Computed properties of Zr3TiSe8 (Pmm2)

This crystal was modelled from Zr3TiO8 (Pmm2; itself made from ZrO2 by substitution) by replacing O by Se.

Method
The geometry is from PBEsol (VASP, 520 eV cutoff) under symmetry constraints. Single-point runs followed with the hybrid HSE03 (VASP). Values from the machine-learned potential MACE-MPA-0 follow a separate relaxation.

Computing times, on virtual CPUs of a shared server
Method | k-points | One run
PBEsol (VASP) | 6×3×4 | 3.7 min on 4 CPUs
HSE03 (VASP) | 3×2×2 | 5.8 min on 16 CPUs
MACE-MPA-0 | n/a | under 1 s on 1 CPU
One run is the wall time to compute the 12-atom cell from scratch, at fixed geometry with those k-points, plus any analysis of its bands, orbitals and charges, which differs between methods.

The cell's proportions changed by 46% as it relaxed. The HSE03 k-mesh misses a band edge, which was reached by a step of 0.25 eV along the PBEsol bands.

Structure
The crystal is orthorhombic (Pmm2). Its primitive cell in extended XYZ format, in Å:
12
Lattice="3.6856 0 0 0 10.5509 0 0 0 7.9189" pbc="T T T"
Se 0 0 3.17
Se 0 0 6.692
Se 1.843 7.967 5.066
Se 1.843 7.983 0.992
Se 0 5.275 2.938
Se 0 5.275 6.771
Se 1.843 2.584 5.066
Se 1.843 2.568 0.992
Ti 1.843 0 4.745
Zr 0 7.929 7.16
Zr 0 2.622 7.16
Zr 1.843 5.275 4.681

Zr has 6 Se at 2.54 to 2.79 Å; Ti has 6 Se at 2.42 to 2.68 Å.

Stability
At 0 K, MACE-MPA-0 finds it unstable, with imaginary vibration at the zone centre (down to 33i cm⁻¹).

Properties
Band gap (eV): PBEsol gives 0.23, HSE03 gives 0.85
Formation energy (eV/atom): PBEsol gives −1.146, MACE-MPA-0 gives −1.176
Volume per atom (Å³): PBEsol gives 25.66, MACE-MPA-0 gives 30.84